Relaxed structures: Hf2Ti2MoIr3

Biaxial strain was applied to Hf2Ti2MoIr3 in the (001) plane. Positive strain is tensile. The atoms and the rest of the lattice relaxed, so that the only stress is the imposed one.

Hf2Ti2MoIr3 (I-4m2), relaxed in PBEsol (VASP):
{"group": "I-4m2", "cell": {"a": 4.504, "c": 12.516}, "sites": [["Hf", "4f", 0, 0.5, 0.1241], ["Ir", "2b", 0, 0, 0.5], ["Ir", "4e", 0, 0, 0.2508], ["Mo", "2a", 0, 0, 0], ["Ti", "4f", 0, 0.5, 0.6244]]}

Hf2Ti2MoIr3 (I-4m2), -0.5% biaxial strain in the (001) plane, relaxed in r2SCAN (VASP):
{"group": "I-4m2", "cell": {"a": 4.513, "c": 12.651}, "sites": [["Hf", "4f", 0, 0.5, 0.1242], ["Ir", "2b", 0, 0, 0.5], ["Ir", "4e", 0, 0, 0.2507], ["Mo", "2a", 0, 0, 0], ["Ti", "4f", 0, 0.5, 0.624]]}

Hf2Ti2MoIr3 (I-4m2), -0.5% biaxial strain in the (001) plane, relaxed in PBEsol (VASP):
{"group": "I-4m2", "cell": {"a": 4.482, "c": 12.569}, "sites": [["Hf", "4f", 0, 0.5, 0.1241], ["Ir", "2b", 0, 0, 0.5], ["Ir", "4e", 0, 0, 0.2504], ["Mo", "2a", 0, 0, 0], ["Ti", "4f", 0, 0.5, 0.6241]]}

Hf2Ti2MoIr3 (I-4m2), +0.5% biaxial strain in the (001) plane, relaxed in r2SCAN (VASP):
{"group": "I-4m2", "cell": {"a": 4.559, "c": 12.557}, "sites": [["Hf", "4f", 0, 0.5, 0.1242], ["Ir", "2b", 0, 0, 0.5], ["Ir", "4e", 0, 0, 0.2514], ["Mo", "2a", 0, 0, 0], ["Ti", "4f", 0, 0.5, 0.6246]]}

Hf2Ti2MoIr3 (I-4m2), +0.5% biaxial strain in the (001) plane, relaxed in PBEsol (VASP):
{"group": "I-4m2", "cell": {"a": 4.527, "c": 12.465}, "sites": [["Hf", "4f", 0, 0.5, 0.1241], ["Ir", "2b", 0, 0, 0.5], ["Ir", "4e", 0, 0, 0.2512], ["Mo", "2a", 0, 0, 0], ["Ti", "4f", 0, 0.5, 0.6247]]}

Hf2Ti2MoIr3 (I-4m2), +1% biaxial strain in the (001) plane, relaxed in r2SCAN (VASP):
{"group": "I-4m2", "cell": {"a": 4.581, "c": 12.515}, "sites": [["Hf", "4f", 0, 0.5, 0.1242], ["Ir", "2b", 0, 0, 0.5], ["Ir", "4e", 0, 0, 0.2517], ["Mo", "2a", 0, 0, 0], ["Ti", "4f", 0, 0.5, 0.6249]]}

Hf2Ti2MoIr3 (I-4m2), +1% biaxial strain in the (001) plane, relaxed in PBEsol (VASP):
{"group": "I-4m2", "cell": {"a": 4.549, "c": 12.418}, "sites": [["Hf", "4f", 0, 0.5, 0.1241], ["Ir", "2b", 0, 0, 0.5], ["Ir", "4e", 0, 0, 0.2514], ["Mo", "2a", 0, 0, 0], ["Ti", "4f", 0, 0.5, 0.6251]]}

Hf2Ti2MoIr3 (I-4m2), +1% biaxial strain in the (001) plane, other dimensions held, relaxed in r2SCAN (VASP):
{"group": "I-4m2", "cell": {"a": 4.581, "c": 12.602}, "sites": [["Hf", "4f", 0, 0.5, 0.1243], ["Ir", "2b", 0, 0, 0.5], ["Ir", "4e", 0, 0, 0.2515], ["Mo", "2a", 0, 0, 0], ["Ti", "4f", 0, 0.5, 0.6246]]}

Hf2Ti2MoIr3 (I-4m2), +1% biaxial strain in the (001) plane, other dimensions held, relaxed in PBEsol (VASP):
{"group": "I-4m2", "cell": {"a": 4.549, "c": 12.516}, "sites": [["Hf", "4f", 0, 0.5, 0.1242], ["Ir", "2b", 0, 0, 0.5], ["Ir", "4e", 0, 0, 0.2512], ["Mo", "2a", 0, 0, 0], ["Ti", "4f", 0, 0.5, 0.6248]]}
